Relaxed structures: CdZn2S3

In CdZn2S3, one Zn atom in 12 (site 2 of 4) was replaced by Al or Cu. All runs used one cell of 36 atoms, in which the atoms and the lattice relaxed.

Al substituting for Zn (site 2 of 4) in CdZn2S3 (P3m1), 1 in 12, relaxed in PBE (VASP):
{"group": "P31m", "cell": {"a": 6.88, "c": 19.659}, "sites": [["Al", "1a", 0, 0, 0.3326], ["Cd", "1a", 0, 0, 0.6636], ["Cd", "2b", "1/3", "2/3", 0.6604], ["Cd", "3c", 0, 0.3351, 0.0011], ["S", "1a", 0, 0, 0.2159], ["S", "1a", 0, 0, 0.5312], ["S", "2b", "1/3", "2/3", 0.2127], ["S", "2b", "1/3", "2/3", 0.5279], ["S", "3c", 0, 0.3219, 0.37], ["S", "3c", 0, 0.3331, 0.8713], ["S", "3c", 0, 0.6648, 0.7138], ["S", "3c", 0, 0.6686, 0.0558], ["Zn", "2b", "1/3", "2/3", 0.3315], ["Zn", "3c", 0, 0.3303, 0.4946], ["Zn", "3c", 0, 0.6614, 0.1737], ["Zn", "3c", 0, 0.6662, 0.8337]]}

Cu substituting for Zn (site 2 of 4) in CdZn2S3 (P3m1), 1 in 12, spin-polarized, relaxed in PBE (VASP):
{"group": "P31m", "cell": {"a": 6.835, "c": 19.543}, "sites": [["Cd", "1a", 0, 0, 0.3403], ["Cd", "2b", "1/3", "2/3", 0.3407], ["Cd", "3c", 0, 0.3334, 0.9977], ["Cu", "1a", 0, 0, 0.6657], ["S", "1a", 0, 0, 0.4704], ["S", "1a", 0, 0, 0.7846], ["S", "2b", "1/3", "2/3", 0.4712], ["S", "2b", "1/3", "2/3", 0.7868], ["S", "3c", 0, 0.329, 0.6304], ["S", "3c", 0, 0.3334, 0.1284], ["S", "3c", 0, 0.6663, 0.2864], ["S", "3c", 0, 0.667, 0.9437], ["Zn", "2b", "1/3", "2/3", 0.6659], ["Zn", "3c", 0, 0.3325, 0.5103], ["Zn", "3c", 0, 0.6667, 0.1665], ["Zn", "3c", 0, 0.6692, 0.8232]]}
